Relaxed structures: Sr3Hg2

One point defect at a time was put into Sr3Hg2: Sr vacancy (4-fold site); Sr vacancy (6-fold site). The perfect cell has 30 atoms. Its lattice was held, and the atoms relaxed.

Sr3Hg2 (P4/mbm), relaxed in PBE:
{"group": "P4/mbm", "cell": {"a": 9.112, "c": 4.492}, "sites": [["Hg", "4g", 0.1433, 0.3567, 0], ["Sr", "2a", 0, 0, 0], ["Sr", "4h", 0.1535, 0.6535, 0.5]]}

A neutral Sr vacancy (4-fold site) in Sr3Hg2 (P4/mbm), 30-atom cell, relaxed in PBE:
{"group": "P4/m", "cell": {"a": 9.112, "c": 13.477}, "sites": [["Hg", "4j", 0.1239, 0.3495, 0], ["Hg", "8l", 0.1413, 0.3582, 0.3308], ["Sr", "1a", 0, 0, 0], ["Sr", "2g", 0, 0, 0.3196], ["Sr", "2h", 0.5, 0.5, 0.3453], ["Sr", "4k", 0.1488, 0.6612, 0.5], ["Sr", "8l", 0.1724, 0.6418, 0.1604]]}

A neutral Sr vacancy (6-fold site) in Sr3Hg2 (P4/mbm), 30-atom cell, relaxed in PBE:
{"group": "Amm2", "cell": {"a": 13.477, "b": 12.887, "c": 12.887}, "sites": [["Hg", "2b", 0.5, 0, 0.1429], ["Hg", "2b", 0.5, 0, 0.8597], ["Hg", "4c", 0.1594, 0, 0.8486], ["Hg", "4c", 0.1676, 0, 0.1395], ["Hg", "4e", 0.5, 0.1436, 0.5013], ["Hg", "8f", 0.1734, 0.1461, 0.5048], ["Sr", "2a", 0, 0, 0.6307], ["Sr", "4c", 0.3331, 0, 0.6574], ["Sr", "4c", 0.334, 0, 0.3476], ["Sr", "4d", 0, 0.152, 0.9998], ["Sr", "4e", 0.5, 0.2483, 0.2506], ["Sr", "8f", 0.1602, 0.2435, 0.2536], ["Sr", "8f", 0.3326, 0.1526, 0.9994]]}
